Relaxed structures from a DFT study of ZnO (P63mc) with Al on 2.08% of the Zn sites (8.8×10²⁰ cm⁻³); periodic array of neutral dopants, at the undoped r2SCAN lattice

They can include metastable forms, forms that only their symmetry keeps from distorting, and reference structures, such as a clean host or a free molecule. Many lattices were held, and may come from another functional.

A doped cell (1 Al, 48 O and 47 Zn atoms), relaxed in r2SCAN on the undoped crystal's lattice:
96
Lattice="0 0 -10.4233 -9.7064 -5.604 0 -9.7064 5.604 0" pbc="T T T"
Zn -9.697 -3.741 -10.419
Zn -17.794 -0.923 -10.419
Zn -4.854 -0.923 -10.419
Al -1.618 -0.934 -10.411
Zn -12.933 1.862 -10.419
Zn -9.716 1.862 -10.419
Zn -3.245 1.863 -10.419
O -1.618 -0.934 -8.621
O -9.71 -3.748 -8.451
O -14.56 -0.934 -8.459
O -8.089 -0.934 -8.459
O -4.841 -0.931 -8.451
O -12.933 1.877 -8.451
O -9.715 1.877 -8.451
O -3.232 1.856 -8.451
O -8.101 4.673 -8.451
O -6.469 -3.735 -8.449
O -11.324 -0.936 -8.449
O -6.473 1.869 -8.449
Zn -11.324 -4.664 -7.816
Zn -8.081 -4.666 -7.806
Zn -16.178 -1.864 -7.822
Zn -12.945 -1.871 -7.822
Zn -9.704 -1.871 -7.822
Zn -6.47 -1.864 -7.822
Zn -3.241 -1.871 -7.816
Zn -14.556 0.933 -7.822
Zn -11.324 0.925 -7.806
Zn -8.092 0.933 -7.822
Zn -4.861 0.938 -7.806
Zn -9.701 3.733 -7.816
O -3.221 -1.86 -5.854
O -1.618 0.918 -5.854
O -9.721 3.744 -5.854
O -8.093 -4.672 -5.831
O -12.942 -1.876 -5.843
O -9.706 -1.876 -5.843
O -6.464 -1.864 -5.843
O -14.553 0.938 -5.843
O -11.324 0.938 -5.831
O -8.096 0.938 -5.843
O -4.849 0.932 -5.831
O -6.478 3.74 -5.843
Zn -9.71 -3.738 -5.207
Zn -6.468 -3.734 -5.221
Zn -14.56 -0.934 -5.221
Zn -11.324 -0.937 -5.221
Zn -8.089 -0.934 -5.221
Zn -4.849 -0.936 -5.207
Zn -1.618 -0.934 -5.189
Zn -12.942 1.873 -5.207
Zn -9.706 1.873 -5.207
Zn -6.474 1.87 -5.221
Zn -3.232 1.866 -5.207
Zn -8.093 4.668 -5.207
O -9.72 -3.744 -3.218
O -6.472 -3.737 -3.24
O -14.56 -0.934 -3.236
O -11.324 -0.933 -3.24
O -8.089 -0.934 -3.236
O -4.84 -0.942 -3.218
O -1.618 -0.934 -3.212
O -12.942 1.884 -3.218
O -9.706 1.884 -3.218
O -6.47 1.867 -3.24
O -3.222 1.86 -3.218
O -8.102 4.662 -3.218
Zn -8.084 -4.667 -2.618
Zn -12.941 -1.864 -2.617
Zn -9.707 -1.864 -2.617
Zn -6.474 -1.871 -2.617
Zn -3.233 -1.867 -2.602
Zn -14.563 0.933 -2.617
Zn -11.324 0.928 -2.618
Zn -8.085 0.933 -2.617
Zn -4.858 0.937 -2.618
Zn -1.618 0.932 -2.602
Zn -9.709 3.737 -2.602
Zn -6.468 3.733 -2.617
O -8.094 -4.673 -0.636
O -12.934 -1.89 -0.632
O -9.714 -1.89 -0.632
O -6.448 -1.864 -0.632
O -3.085 -1.781 -0.562
O -1.618 0.76 -0.562
O -11.324 0.94 -0.636
O -4.848 0.931 -0.636
O -14.544 0.952 -0.632
O -8.104 0.952 -0.632
O -6.494 3.74 -0.632
O -9.857 3.823 -0.562
Zn -6.472 -3.736 -0.002
Zn -14.56 -0.934 -0.013
Zn -11.324 -0.933 -0.002
Zn -8.089 -0.934 -0.013
Zn -6.47 1.868 -0.002
